Computed properties of Y3InO (P63/mmc)

The starting structure is a calculated one from the Alexandria database (agm003131794).

Structure relaxed by r2SCAN in our DFT code. Relaxed separately: PBEsol (our DFT code), the machine-learned potential MACE-MPA-0 and the hybrid HSEsol (our DFT code).

Computing times, on virtual CPUs of a shared AMD EPYC server
Method | k-points | One run
r2SCAN (our DFT code) | 6×6×6 | 46 s on 1 CPU
r2SCAN (VASP) | 6×6×6 | not given
PBEsol (our DFT code) | 6×6×6 | 34 s on 1 CPU
r2SCAN (our DFT code, second run) | 6×6×6 | 34 s on 1 CPU
HLE17 (VASP) | 6×6×6 | not given
HSEsol (our DFT code) | 6×6×6 | 37 s on 8 CPUs
HSE06 (our DFT code) | 6×6×6 | 42 s on 8 CPUs
MACE-MPA-0 | n/a | under 1 s on 1 CPU
One run is the wall time to compute the 10-atom cell from scratch, at fixed geometry with those k-points, plus any analysis of its bands, orbitals and charges, which differs between methods.

HSEsol tends to make a metal's bands too wide and its moments too large, so a GGA is often nearer to measurement. HSEsol is HSE06's screened hybrid on PBEsol in place of PBE. The density of states is a broadened average over interpolated bands, and can be 20% or more from the value at the Fermi level itself. The k-mesh alone can make changes of about 3% in the density of states, so its trend here is hardly resolved.

Property | Method and value
Formation energy (eV/atom) | r2SCAN gives −1.554, PBEsol gives −1.470, MACE-MPA-0 gives −1.468
Bulk modulus (GPa) | PBEsol gives 75, MACE-MPA-0 gives 62, HSEsol gives 79
Density of states within 0.4 eV of E_F (states/eV per atom) | r2SCAN gives 0.81, PBEsol gives 0.83, HSEsol gives 0.73
Shear modulus (GPa) | PBEsol gives 48, MACE-MPA-0 gives 41, HSEsol gives 53

At 0 K, PBEsol finds no imaginary vibration at the zone centre.

The crystal is hexagonal (P63/mmc). Its primitive cell in extended XYZ format, in Å:
10
Lattice="6.7992 0 0 -3.3996 5.8883 0 0 0 5.5686" pbc="T T T"
O 0 0 0
O 0 0 2.784
Y 3.4 3.93 1.392
Y 0 1.958 4.176
Y -1.704 4.909 4.176
Y 5.104 0.979 1.392
Y 1.696 0.979 1.392
Y 1.704 4.909 4.176
In 0 3.926 1.392
In 3.4 1.963 4.176